Crystal record: In7SnPb (P312)

This crystal was derived from In7Sn2 (P-31m) by replacing 50% of the Sn by Pb in an ordered pattern.

Method
Our DFT code relaxed the cell in r2SCAN, with our DFT code's soft PAW datasets, plane waves to 500 eV, Gaussian smearing of 0.1 eV. A copy was also relaxed with the hybrid HSE06 (our DFT code), PBEsol (our DFT code) and the machine-learned potential PET-OMAD-S.

Computing times, on virtual CPUs of a shared AMD EPYC server
Method | k-points | One run
r2SCAN (our DFT code) | 6×6×4 | 84 s on 1 CPU
r2SCAN (VASP) | 6×6×4 | not given
PBEsol (our DFT code) | 6×6×4 | 55 s on 1 CPU
OFR2 (VASP) | 6×6×4 | not given
r2SCAN+SOC (our DFT code) | 6×6×4 | 80 s on 2 CPUs
HSE06 (our DFT code) | 6×6×4 | 62 s on 6 CPUs
HSE12s+SOC (our DFT code) | 6×6×4 | 5 min on 16 CPUs
PET-OMAD-S | n/a | under 1 s on 1 CPU
One run is the wall time to compute the 9-atom cell from scratch, at fixed geometry with those k-points, plus any analysis of its bands, orbitals and charges, which differs between methods.

HSE06 tends to make a metal's bands too wide and its moments too large, so a GGA is often nearer to measurement. The density of states is a broadened average over interpolated bands, and can be 20% or more from the value at the Fermi level itself. The k-mesh alone can make changes of about 3% in the density of states, so its trend here is hardly resolved.

Properties
Formation energy (eV/atom): r2SCAN gives 0.028, HSE06 gives 0.016, PBEsol gives −0.002, PET-OMAD-S gives 0.004
Volume per atom (Å³): r2SCAN gives 27.05, HSE06 gives 27.33, PBEsol gives 26.26, PET-OMAD-S gives 26.31
Bulk modulus (GPa): HSE06 gives 42, PBEsol gives 47, PET-OMAD-S gives 43
Density of states within 0.4 eV of E_F (states/eV per atom): r2SCAN gives 0.44, HSE06 gives 0.41, PBEsol gives 0.45

It has no band gap in r2SCAN, and the states at the Fermi level are mainly In p and In s. It has none in HSE06 or HSE12s+SOC either.

Stability
At 0 K, r2SCAN finds no imaginary vibration at the zone centre. In r2SCAN it is unstable against its elements.

Structure
data_In7SnPb
_symmetry_space_group_name_H-M 'P312'
_symmetry_Int_Tables_number 149
_cell_length_a 5.9
_cell_length_b 5.9
_cell_length_c 8.074
_cell_angle_alpha 90
_cell_angle_beta 90
_cell_angle_gamma 120
loop_
_atom_site_label
_atom_site_fract_x
_atom_site_fract_y
_atom_site_fract_z
In1 0 0 0
In2 0.3341 0.0042 0.3353
Pb1 0.3333 0.6667 0
Sn1 0.6667 0.3333 0